Monoclinic H4FeO2Br2 from first principles

H4FeO2Br2 was modelled from H4CoO2Br2 (C2/m) by replacing Co by Fe.

Quantum ESPRESSO relaxed the cell in PBEsol, with GBRV 1.5 ultrasoft PBEsol pseudopotentials, cutoffs of 45 Ry for the orbitals and 360 Ry for the density, and Gaussian smearing of 0.02 eV. A copy was also relaxed with LDA+U (VASP; U = 4.3 eV on Fe d, U = 3.32 eV on Co d, U = 6.4 eV on Ni d) and r2SCAN (GPAW).

Computing times, on virtual CPUs of a shared AMD EPYC server
Method | k-points | One run
PBEsol (Quantum ESPRESSO) | 4×4×7 | 2.5 min on 4 CPUs
LDA+U (VASP) | 4×4×7 | not given
r2SCAN (GPAW) | 4×4×7 | not given
M08-SO (VASP) | 3×3×4 | not given
HSE06 (VASP) | 3×3×4 | not given
PBEsol+DMFT (w2dynamics) | 10×6×6 | not given
One run is the wall time to compute the 9-atom cell from scratch, at fixed geometry with those k-points, plus any analysis of its bands, orbitals and charges, which differs between methods. DMFT's k-points and times are for primitive cells, which can have fewer atoms, and one run covers its bands and all the iterations of its loop.

The cell's proportions changed by 30% as it relaxed. The formation energy's elemental references include the Br2 molecule. The spins were started parallel, and another order may lie lower.

data_H4FeO2Br2
_symmetry_space_group_name_H-M 'C2/m'
_symmetry_Int_Tables_number 12
_cell_length_a 7.762
_cell_length_b 8.613
_cell_length_c 3.669
_cell_angle_alpha 90
_cell_angle_beta 100.01
_cell_angle_gamma 90
loop_
_atom_site_label
_atom_site_fract_x
_atom_site_fract_y
_atom_site_fract_z
H1 0.0876 0.3032 0.1544
O1 0 0.2341 0
Fe1 0 0 0
Br1 0.2437 0 0.58

Fe has 4 Br at 2.59 to 2.64 and 2 O at 2.02 Å.

Property | Method and value
Band gap (eV) | PBEsol gives 0.00, LDA+U gives 2.31, r2SCAN gives 0.72
Formation energy (eV/atom) | PBEsol gives −0.905, r2SCAN gives −0.984
Spin moment per atom (μB) | PBEsol gives 0.44, LDA+U gives 0.44, r2SCAN gives 0.44
Volume per atom (Å³) | PBEsol gives 13.42, LDA+U gives 12.81, r2SCAN gives 14.19

It has no band gap in PBEsol. The machine-learned potential MACE-MPA-0 has no result, as it relaxes the crystal to another structure. Dynamical mean-field theory (PBEsol+DMFT in w2dynamics; U = 7.2 eV and J = 0.82 eV on Fe d; a static U of 3 eV on Br p and 8 eV on O p) describes the paramagnet at 600 K. Such results depend on U and J, and a gap is typically 0.6 eV off. The paramagnet is an insulator, whose states are 94% Fe d just below the gap and 67% just above. It has a gap of about 3.2 eV and unscreened d moments of up to 3.8 μB.